Relaxed structures: K3NbSe2Te2

In K3NbSe2Te2, one Te atom in 8 was replaced by As or Bi. All runs used one cell of 32 atoms, in which the atoms and the lattice relaxed.

K3NbSe2Te2 (Fmm2), relaxed in PBEsol:
{"group": "Fmm2", "cell": {"a": 10.695, "b": 12.39, "c": 8.423}, "sites": [["K", "4a", 0, 0, 0.0017], ["K", "8b", 0.25, 0.25, 0.412], ["Nb", "4a", 0, 0, 0.4871], ["Se", "8d", 0.1801, 0, 0.3219], ["Te", "8c", 0, 0.1781, 0.6606]]}

As substituting for Te in K3NbSe2Te2 (Fmm2), 1 in 8, spin-polarized, relaxed in HSE06:
32
Lattice="10.7675 0 0 -5.3837 6.2391 -8.5277 5.3837 6.4922 8.7147" pbc="T T T"
Se -3.468 6.301 -5.701
Se 3.468 6.301 -5.701
Nb 5.384 6.341 -4.311
K 0 6.011 -4.177
Te 0 2.317 -2.941
Te 5.384 8.582 -2.873
Te 5.384 4.148 -2.834
Se 1.918 6.384 -1.392
Se 8.849 6.384 -1.392
K 2.664 3.168 -0.76
K 8.103 3.168 -0.76
K 2.653 9.545 -0.694
K 8.114 9.545 -0.694
K 0 0.053 -0.003
Nb 0 6.375 -0.002
K 5.384 6.373 0.161
Te 5.384 2.141 1.386
Te 10.767 4.153 1.438
Te 10.767 8.582 1.471
Te 5.384 10.443 1.469
Se 3.427 6.392 2.999
Se 7.34 6.392 2.999
K 2.806 3.188 3.555
K 7.962 3.188 3.555
K 2.617 9.579 3.647
K 8.15 9.579 3.647
Nb 5.384 6.53 4.343
K 10.767 6.274 4.422
As 5.384 4.538 5.76
Se 8.844 6.471 7.21
Se 12.691 6.471 7.21
Nb 10.767 6.447 8.594

As substituting for Te in K3NbSe2Te2 (Fmm2), 1 in 8, spin-polarized, relaxed in PBEsol:
32
Lattice="10.5508 0 0 -5.2754 6.0042 -8.243 5.2754 6.4736 8.5882" pbc="T T T"
Se -3.352 6.139 -5.532
Se 3.352 6.139 -5.532
Nb 5.275 6.19 -4.14
K 0 5.794 -4.026
Te 0 2.26 -2.825
Te 5.275 4.013 -2.655
Te 5.275 8.422 -2.693
Se 1.923 6.244 -1.336
Se 8.628 6.244 -1.336
K 2.583 3.079 -0.639
K 7.968 3.079 -0.639
K 2.611 9.338 -0.546
K 7.94 9.338 -0.546
Nb 0 6.247 0.061
K 5.275 6.224 0.216
K 0 12.462 0.334
Te 5.275 2.113 1.391
Te 10.551 4.041 1.511
Te 10.551 8.442 1.548
Te 5.275 10.179 1.594
Se 3.313 6.335 2.943
Se 7.238 6.335 2.943
K 2.822 3.177 3.592
K 7.729 3.177 3.592
K 2.519 9.44 3.728
K 8.031 9.44 3.728
Nb 5.275 6.481 4.301
K 10.551 6.148 4.378
As 5.275 4.516 5.715
Se 8.619 6.459 7.062
Se 12.482 6.459 7.062
Nb 10.551 6.421 8.452

As substituting for Te in K3NbSe2Te2 (Fmm2), 1 in 8, spin-polarized, relaxed in r2SCAN:
32
Lattice="10.7266 0 0 -5.3633 6.1769 -8.4846 5.3633 6.4377 8.6782" pbc="T T T"
Se -3.435 6.239 -5.69
Se 3.435 6.239 -5.69
Nb 5.363 6.277 -4.293
K 0 5.959 -4.166
Te 0 2.311 -2.915
Te 5.363 4.074 -2.812
Te 5.363 8.521 -2.843
Se 1.928 6.323 -1.402
Se 8.798 6.323 -1.402
K 2.653 3.139 -0.732
K 8.073 3.139 -0.732
K 2.634 9.463 -0.69
K 8.092 9.463 -0.69
K 0 0.043 -0.001
Nb 0 6.316 -0.002
K 5.363 6.315 0.156
Te 5.363 2.148 1.391
Te 10.727 4.091 1.452
Te 10.727 8.535 1.475
Te 5.363 10.315 1.468
Se 3.399 6.335 2.966
Se 7.328 6.335 2.966
K 2.808 3.158 3.578
K 7.918 3.158 3.578
K 2.609 9.493 3.645
K 8.117 9.493 3.645
Nb 5.363 6.468 4.323
K 10.727 6.232 4.4
As 5.363 4.472 5.745
Se 8.79 6.426 7.16
Se 12.663 6.426 7.16
Nb 10.727 6.395 8.552

Bi substituting for Te in K3NbSe2Te2 (Fmm2), 1 in 8, spin-polarized, relaxed in HSE06:
32
Lattice="10.8179 0 0 -5.4089 6.3804 -8.6981 5.4089 6.3743 8.6936" pbc="T T T"
Se -3.493 6.379 -5.829
Se 3.493 6.379 -5.829
Nb 5.409 6.394 -4.437
K 0 6.326 -4.286
Te 0 2.382 -3.026
Te 5.409 4.182 -2.975
Te 5.409 8.618 -2.99
Se 1.921 6.375 -1.472
Se 8.897 6.375 -1.472
K 2.712 3.173 -0.882
K 8.106 3.173 -0.882
K 2.731 9.514 -0.71
K 8.087 9.514 -0.71
Nb 0 6.345 -0.087
K 5.409 6.314 0.049
K 10.818 0.187 0.064
Te 5.409 2.202 1.317
Te 10.818 4.096 1.328
Te 10.818 8.531 1.405
Te 5.409 10.545 1.387
Se 3.454 6.381 2.876
Se 7.364 6.381 2.876
K 2.704 3.16 3.439
K 8.114 3.16 3.439
K 2.676 9.582 3.528
K 8.141 9.582 3.528
Nb 5.409 6.523 4.206
K 10.818 6.301 4.384
Bi 5.409 4.26 5.781
Se 8.889 6.317 7.196
Se 12.747 6.317 7.196
Nb 10.818 6.345 8.576

Bi substituting for Te in K3NbSe2Te2 (Fmm2), 1 in 8, spin-polarized, relaxed in PBEsol:
32
Lattice="10.5976 0 0 -5.2988 6.2404 -8.5034 5.2988 6.2512 8.5112" pbc="T T T"
Se -3.377 6.247 -5.74
Se 3.377 6.247 -5.74
Nb 5.299 6.259 -4.342
K 0 6.196 -4.21
Te 0 2.363 -2.933
Te 5.299 4.051 -2.884
Te 5.299 8.473 -2.89
Bi 0 10.41 -2.808
Se 1.925 6.241 -1.487
Se 8.673 6.241 -1.487
K 2.655 3.101 -0.815
K 7.943 3.101 -0.815
K 2.673 9.309 -0.652
K 7.924 9.309 -0.652
Nb 0 6.214 -0.094
K 5.299 6.183 0.03
K 10.598 0.185 0.057
Te 5.299 2.179 1.311
Te 10.598 3.978 1.331
Te 10.598 8.394 1.398
Te 5.299 10.29 1.396
Se 3.338 6.256 2.762
Se 7.26 6.256 2.762
K 2.657 3.105 3.425
K 7.94 3.105 3.425
K 2.617 9.389 3.496
K 7.98 9.389 3.496
Nb 5.299 6.4 4.101
K 10.598 6.179 4.275
Se 8.657 6.184 6.994
Se 12.538 6.184 6.994
Nb 10.598 6.212 8.378

Bi substituting for Te in K3NbSe2Te2 (Fmm2), 1 in 8, spin-polarized, relaxed in r2SCAN:
32
Lattice="10.7753 0 0 -5.3876 6.3222 -8.668 5.3876 6.3115 8.6601" pbc="T T T"
Se -3.46 6.32 -5.825
Se 3.461 6.32 -5.825
Nb 5.388 6.333 -4.424
K 0 6.264 -4.277
Te 0 2.382 -3.006
Te 5.388 4.11 -2.961
Te 5.388 8.566 -2.972
Bi 0 10.517 -2.899
Se 1.932 6.309 -1.484
Se 8.843 6.309 -1.484
K 2.703 3.14 -0.861
K 8.073 3.14 -0.861
K 2.714 9.424 -0.708
K 8.061 9.424 -0.708
Nb 0 6.283 -0.091
K 5.388 6.267 0.038
K 10.775 0.192 0.064
Te 5.388 2.204 1.324
Te 10.775 4.029 1.335
Te 10.775 8.48 1.403
Te 5.388 10.411 1.383
Se 3.422 6.321 2.84
Se 7.354 6.321 2.84
K 2.697 3.135 3.45
K 8.079 3.135 3.45
K 2.666 9.489 3.52
K 8.109 9.489 3.52
Nb 5.388 6.459 4.179
K 10.775 6.247 4.363
Se 8.833 6.256 7.152
Se 12.717 6.256 7.152
Nb 10.775 6.279 8.54
